Relaxed structures: Eu2AgCuP2

One point defect at a time was put into Eu2AgCuP2: P vacancy (next to 3 Ag); Cu vacancy. The perfect cell has 24 atoms. Its lattice was held, and the atoms relaxed.

A neutral Cu vacancy in Eu2AgCuP2 (P-6m2), 24-atom cell, spin-polarized, relaxed in PBEsol (VASP):
{"group": "P-6m2", "cell": {"a": 8.313, "c": 7.914}, "sites": [["Ag", "1c", "1/3", "2/3", 0], ["Ag", "3j", 0.3334, 0.1667, 0], ["Cu", "3k", 0.166, 0.332, 0.5], ["Eu", "2g", 0, 0, 0.2563], ["Eu", "6n", 0.5036, 0.0072, 0.2636], ["P", "1d", "1/3", "2/3", 0.5], ["P", "1e", "2/3", "1/3", 0], ["P", "3j", 0.1673, 0.3346, 0], ["P", "3k", 0.324, 0.162, 0.5]]}
